Relaxed structures: Ta4W2Mo3

The amount of Hf in Ta4W2Mo3 was varied, by putting it in place of one Ta atom (next to 7 Mo, 4 Ta and 3 W) in cells of 36 and 9 atoms. In each cell the atoms and the lattice relaxed.

Ta4W2Mo3 (P-3m1), relaxed in r2SCAN+SOC:
{"group": "P-3m1", "cell": {"a": 4.54, "c": 8.368}, "sites": [["Mo", "1a", 0, 0, 0], ["Mo", "2d", "1/3", "2/3", 0.451], ["Ta", "2c", 0, 0, 0.3291], ["Ta", "2d", "1/3", "2/3", 0.1108], ["W", "2d", "1/3", "2/3", 0.7731]]}

Ta4W2Mo3 (P-3m1), relaxed in HSE06:
{"group": "P-3m1", "cell": {"a": 4.528, "c": 8.36}, "sites": [["Mo", "1a", 0, 0, 0], ["Mo", "2d", "1/3", "2/3", 0.4521], ["Ta", "2c", 0, 0, 0.3286], ["Ta", "2d", "1/3", "2/3", 0.1108], ["W", "2d", "1/3", "2/3", 0.7722]]}

Hf substituting for Ta (next to 7 Mo, 4 Ta and 3 W) in Ta4W2Mo3 (P-3m1), 6.25% Hf, relaxed in r2SCAN:
{"group": "P3m1", "cell": {"a": 9.095, "c": 8.374}, "sites": [["Hf", "1a", 0, 0, 0.6705], ["Mo", "1a", 0, 0, 0.0035], ["Mo", "1b", "1/3", "2/3", 0.5475], ["Mo", "1c", "2/3", "1/3", 0.4512], ["Mo", "3d", 0.1669, 0.3339, 0.451], ["Mo", "3d", 0.3368, 0.1684, 0.548], ["Mo", "3d", 0.5002, 0.0003, 0.0005], ["Ta", "1a", 0, 0, 0.3263], ["Ta", "1b", "1/3", "2/3", 0.8893], ["Ta", "1c", "2/3", "1/3", 0.1103], ["Ta", "3d", 0.0003, 0.5002, 0.3285], ["Ta", "3d", 0.1667, 0.3334, 0.111], ["Ta", "3d", 0.333, 0.1665, 0.8894], ["Ta", "3d", 0.5, 0.0001, 0.6711], ["W", "1b", "1/3", "2/3", 0.2271], ["W", "1c", "2/3", "1/3", 0.7739], ["W", "3d", 0.1687, 0.3374, 0.7738], ["W", "3d", 0.3342, 0.1671, 0.227]]}

Hf substituting for Ta (next to 7 Mo, 4 Ta and 3 W) in Ta4W2Mo3 (P-3m1), 6.25% Hf, relaxed in PBEsol:
{"group": "P3m1", "cell": {"a": 9.041, "c": 8.319}, "sites": [["Hf", "1a", 0, 0, 0.6699], ["Mo", "1a", 0, 0, 0.0032], ["Mo", "1b", "1/3", "2/3", 0.5482], ["Mo", "1c", "2/3", "1/3", 0.4506], ["Mo", "3d", 0.167, 0.334, 0.4505], ["Mo", "3d", 0.3364, 0.1682, 0.5486], ["Mo", "3d", 0.5001, 0.0003, 0.0004], ["Ta", "1a", 0, 0, 0.3272], ["Ta", "1b", "1/3", "2/3", 0.8893], ["Ta", "1c", "2/3", "1/3", 0.1105], ["Ta", "3d", 0.0003, 0.5001, 0.3292], ["Ta", "3d", 0.1667, 0.3335, 0.1109], ["Ta", "3d", 0.3332, 0.1666, 0.8894], ["Ta", "3d", 0.5, 0.0001, 0.6704], ["W", "1b", "1/3", "2/3", 0.2268], ["W", "1c", "2/3", "1/3", 0.7741], ["W", "3d", 0.1685, 0.337, 0.7739], ["W", "3d", 0.334, 0.167, 0.2268]]}

Hf substituting for Ta (next to 7 Mo, 4 Ta and 3 W) in Ta4W2Mo3 (P-3m1), 6.25% Hf, relaxed in r2SCAN+SOC:
{"group": "P3m1", "cell": {"a": 9.096, "c": 8.371}, "sites": [["Hf", "1a", 0, 0, 0.6706], ["Mo", "1a", 0, 0, 0.0035], ["Mo", "1b", "1/3", "2/3", 0.5477], ["Mo", "1c", "2/3", "1/3", 0.451], ["Mo", "3d", 0.1669, 0.3339, 0.4509], ["Mo", "3d", 0.3367, 0.1684, 0.5481], ["Mo", "3d", 0.5002, 0.0004, 0.0005], ["Ta", "1a", 0, 0, 0.3261], ["Ta", "1b", "1/3", "2/3", 0.8893], ["Ta", "1c", "2/3", "1/3", 0.1104], ["Ta", "3d", 0.0004, 0.5002, 0.3284], ["Ta", "3d", 0.1667, 0.3335, 0.1109], ["Ta", "3d", 0.3331, 0.1665, 0.8895], ["Ta", "3d", 0.5, 0.0001, 0.6711], ["W", "1b", "1/3", "2/3", 0.227], ["W", "1c", "2/3", "1/3", 0.774], ["W", "3d", 0.1687, 0.3374, 0.7739], ["W", "3d", 0.3341, 0.1671, 0.2269]]}

Hf substituting for Ta (next to 7 Mo, 4 Ta and 3 W) in Ta4W2Mo3 (P-3m1), 6.25% Hf, relaxed in HSE06:
{"group": "P3m1", "cell": {"a": 9.077, "c": 8.361}, "sites": [["Hf", "1a", 0, 0, 0.6711], ["Mo", "1a", 0, 0, 0.0039], ["Mo", "1b", "1/3", "2/3", 0.546], ["Mo", "1c", "2/3", "1/3", 0.4523], ["Mo", "3d", 0.167, 0.3339, 0.4523], ["Mo", "3d", 0.3373, 0.1687, 0.5468], ["Mo", "3d", 0.5002, 0.0004, 0.0005], ["Ta", "1a", 0, 0, 0.3256], ["Ta", "1b", "1/3", "2/3", 0.8893], ["Ta", "1c", "2/3", "1/3", 0.1099], ["Ta", "3d", 0.0004, 0.5002, 0.3277], ["Ta", "3d", 0.1666, 0.3332, 0.1109], ["Ta", "3d", 0.3327, 0.1664, 0.8896], ["Ta", "3d", 0.5001, 0.0001, 0.6718], ["W", "1b", "1/3", "2/3", 0.228], ["W", "1c", "2/3", "1/3", 0.7733], ["W", "3d", 0.1689, 0.3377, 0.7729], ["W", "3d", 0.3343, 0.1671, 0.2278]]}

Hf substituting for Ta (next to 7 Mo, 4 Ta and 3 W) in Ta4W2Mo3 (P-3m1), 25% Hf, relaxed in r2SCAN:
9
Lattice="4.5821 0 0 -2.2911 3.9682 0 0 0 8.3665" pbc="T T T"
Ta 0 2.645 0.922
W 2.291 1.323 1.868
Hf 0 0 2.745
Mo 0 2.645 3.818
Mo 2.291 1.323 4.594
Ta 0 0 5.654
W 0 2.645 6.468
Ta 2.291 1.323 7.443
Mo 0 0 8.322

Hf substituting for Ta (next to 7 Mo, 4 Ta and 3 W) in Ta4W2Mo3 (P-3m1), 25% Hf, relaxed in PBEsol:
9
Lattice="4.5458 0 0 -2.2729 3.9368 0 0 0 8.3273" pbc="T T T"
Ta 0 2.625 0.914
W 2.273 1.312 1.86
Hf 0 0 2.741
Mo 0 2.625 3.789
Mo 2.273 1.312 4.58
Ta 0 0 5.617
W 0 2.625 6.439
Ta 2.273 1.312 7.408
Mo 0 0 8.288

Hf substituting for Ta (next to 7 Mo, 4 Ta and 3 W) in Ta4W2Mo3 (P-3m1), 25% Hf, relaxed in r2SCAN+SOC:
9
Lattice="4.5789 0 0 -2.2894 3.9654 0 0 0 8.3749" pbc="T T T"
Ta 0 2.644 0.922
W 2.289 1.322 1.869
Hf 0 0 2.749
Mo 0 2.644 3.819
Mo 2.289 1.322 4.6
Ta 0 0 5.66
W 0 2.644 6.475
Ta 2.289 1.322 7.45
Mo 0 0 8.331

Hf substituting for Ta (next to 7 Mo, 4 Ta and 3 W) in Ta4W2Mo3 (P-3m1), 25% Hf, relaxed in HSE06:
9
Lattice="4.5797 0 0 -2.2899 3.9662 0 0 0 8.342" pbc="T T T"
Ta 0 2.644 0.919
W 2.29 1.322 1.871
Hf 0 0 2.729
Mo 0 2.644 3.818
Mo 2.29 1.322 4.572
Ta 0 0 5.644
W 0 2.644 6.44
Ta 2.29 1.322 7.424
Mo 0 0 8.292
